Relaxed structures: MgZn2Se3

Films of MgZn2Se3 with (010) faces were cut to different thicknesses. Each has the bulk's composition, and bare surfaces. Indices refer to the conventional cell of the ordered crystal (Imm2). On the cubic axes of the simpler crystal in which Mg and Zn aren't told apart, (010) is of the type {110}. The in-plane lattice was held at the bulk's, and all atoms relaxed.

MgZn2Se3 (Imm2), relaxed in PBEsol (Quantum ESPRESSO):
{"group": "Imm2", "cell": {"a": 4.041, "b": 12.16, "c": 5.746}, "sites": [["Mg", "2a", 0, 0, 0], ["Se", "2b", 0, 0.5, 0.7692], ["Se", "4d", 0, 0.1722, 0.7409], ["Zn", "4d", 0, 0.3314, 0.9995]]}

The (010) surface of MgZn2Se3 (Imm2), 6.1 Å film, relaxed in r2SCAN (VASP):
6
Lattice="4.0641 0 0 0 5.7689 0 0 0 17.193" pbc="T T F"
Se 2.032 1.35 6.379
Zn 0 0.244 6.961
Mg 2.032 2.678 8.596
Se 0 4.229 8.596
Zn 0 0.244 10.232
Se 2.032 1.35 10.813

The (010) surface of MgZn2Se3 (Imm2), 6.1 Å film, relaxed in PBEsol (Quantum ESPRESSO):
6
Lattice="4.0405 0 0 0 5.746 0 0 0 17.193" pbc="T T F"
Se 2.02 1.348 6.362
Zn 0 0.251 6.981
Mg 2.02 2.644 8.596
Se 0 4.214 8.596
Zn 0 0.251 10.211
Se 2.02 1.348 10.831

The (010) surface of MgZn2Se3 (Imm2), 12.2 Å film, relaxed in r2SCAN (VASP):
12
Lattice="4.0641 0 0 0 5.7689 0 0 0 23.2834" pbc="T T F"
Se 2.032 1.388 6.341
Zn 0 0.321 7.009
Mg 2.032 2.795 8.472
Se 0 4.324 8.636
Se 2.032 1.339 10.633
Zn 0 5.697 10.7
Zn 2.032 2.812 12.584
Se 0 4.224 12.65
Se 2.032 1.439 14.648
Mg 0 5.68 14.811
Zn 2.032 3.206 16.275
Se 0 4.272 16.943

The (010) surface of MgZn2Se3 (Imm2), 12.2 Å film, relaxed in PBEsol (Quantum ESPRESSO):
12
Lattice="4.0405 0 0 0 5.746 0 0 0 23.2834" pbc="T T F"
Se 2.02 1.384 6.333
Zn 0 0.336 7.045
Mg 2.02 2.772 8.478
Se 0 4.316 8.657
Se 2.02 1.323 10.641
Zn 0 5.67 10.711
Zn 2.02 2.797 12.572
Se 0 4.196 12.642
Se 2.02 1.443 14.627
Mg 0 5.645 14.806
Zn 2.02 3.209 16.238
Se 0 4.257 16.951

The (010) surface of MgZn2Se3 (Imm2), 18.3 Å film, relaxed in r2SCAN (VASP):
18
Lattice="4.0641 0 0 0 5.7689 0 0 0 29.3738" pbc="T T F"
Se 2.032 1.434 6.348
Zn 0 0.372 7.014
Mg 2.032 2.822 8.49
Se 0 4.352 8.617
Se 2.032 1.355 10.647
Zn 0 5.711 10.676
Zn 2.032 2.816 12.619
Se 0 4.219 12.609
Se 2.032 1.481 14.687
Mg 0 5.72 14.687
Zn 2.032 2.816 16.755
Se 0 4.219 16.765
Se 2.032 1.355 18.727
Zn 0 5.711 18.697
Se 0 4.352 20.757
Mg 2.032 2.822 20.884
Zn 0 0.372 22.36
Se 2.032 1.434 23.026

The (010) surface of MgZn2Se3 (Imm2), 18.3 Å film, relaxed in PBEsol (Quantum ESPRESSO):
18
Lattice="4.0405 0 0 0 5.746 0 0 0 29.3738" pbc="T T F"
Se 2.02 1.418 6.335
Zn 0 0.362 7.032
Mg 2.02 2.791 8.491
Se 0 4.338 8.636
Se 2.02 1.348 10.661
Zn 0 5.694 10.68
Zn 2.02 2.814 12.615
Se 0 4.205 12.601
Se 2.02 1.505 14.687
Mg 0 5.702 14.687
Zn 2.02 2.814 16.759
Se 0 4.205 16.773
Se 2.02 1.348 18.713
Zn 0 5.694 18.693
Se 0 4.338 20.738
Mg 2.02 2.791 20.883
Zn 0 0.362 22.341
Se 2.02 1.418 23.038
